Relaxed structures: HfZrN2Cl2

In a sheet of HfZrN2Cl2, every Zr atom was replaced by Ti, Mo or Sn. Each began in the structure of HfZrN2Cl2, and the atoms and the in-plane lattice relaxed within its symmetry.

A sheet of HfTiN2Cl2, relaxed in PBEsol (GPAW):
6
Lattice="-3.4738 0 0 1.7369 -3.0084 0 0 0 19.055" pbc="T T F"
Cl 0 -2.006 6.446
Hf 0 0 8.261
N -1.737 -1.003 8.745
N 0 0 10.407
Ti -1.737 -1.003 10.776
Cl 0 -2.006 12.474

A sheet of HfMoN2Cl2, relaxed in PBEsol (GPAW):
6
Lattice="-3.4874 0 0 1.7437 -3.0202 0 0 0 19.0996" pbc="T T F"
Cl 0 -2.013 6.47
Hf 0 0 8.282
N -1.744 -1.007 8.709
N 0 0 10.474
Mo -1.744 -1.007 10.794
Cl 0 -2.013 12.513

A sheet of HfSnN2Cl2, relaxed in PBEsol (GPAW):
6
Lattice="-3.5107 0 0 1.7554 -3.0404 0 0 0 19.1392" pbc="T T F"
Cl 0 -2.027 6.319
Hf 0 0 8.126
N -1.755 -1.013 8.624
N 0 0 10.444
Sn -1.755 -1.013 10.98
Cl 0 -2.027 12.868

A sheet of HfTiN2Cl2, held on the lattice of HfZrN2Cl2, relaxed in PBEsol (GPAW):
6
Lattice="-3.5714 0 0 1.7857 -3.0929 0 0 0 19.2106" pbc="T T F"
Cl 0 -2.062 6.603
Hf 0 0 8.383
N -1.786 -1.031 8.828
N 0 0 10.477
Ti -1.786 -1.031 10.816
Cl 0 -2.062 12.473
